Relaxed structures: BaSrHf2O6

In BaSrHf2O6, every Ba atom was replaced by Ca, Sn or Pb. Each began in the structure of BaSrHf2O6, and the atoms and the lattice relaxed within its symmetry.

SnSrHf2O6 (P4/mmm), unstable to distortion according to a learned potential, relaxed in PBEsol (Quantum ESPRESSO):
{"group": "P4/mmm", "cell": {"a": 5.786, "c": 4.095}, "sites": [["Hf", "2e", 0, 0.5, 0.5], ["O", "2f", 0, 0.5, 0], ["O", "4k", 0.2465, 0.2465, 0.5], ["Sn", "1c", 0.5, 0.5, 0], ["Sr", "1a", 0, 0, 0]]}

PbSrHf2O6 (P4/mmm), unstable to distortion according to a learned potential, relaxed in PBEsol (Quantum ESPRESSO):
{"group": "P4/mmm", "cell": {"a": 5.796, "c": 4.1}, "sites": [["Hf", "2e", 0, 0.5, 0.5], ["O", "2f", 0, 0.5, 0], ["O", "4k", 0.2463, 0.2463, 0.5], ["Pb", "1c", 0.5, 0.5, 0], ["Sr", "1a", 0, 0, 0]]}

PbSrHf2O6 (P4/mmm), held on the lattice of BaSrHf2O6, relaxed in PBEsol (Quantum ESPRESSO):
{"group": "P4/mmm", "cell": {"a": 5.828, "c": 4.119}, "sites": [["Hf", "2e", 0, 0.5, 0.5], ["O", "2f", 0, 0.5, 0], ["O", "4k", 0.2464, 0.2464, 0.5], ["Pb", "1c", 0.5, 0.5, 0], ["Sr", "1a", 0, 0, 0]]}
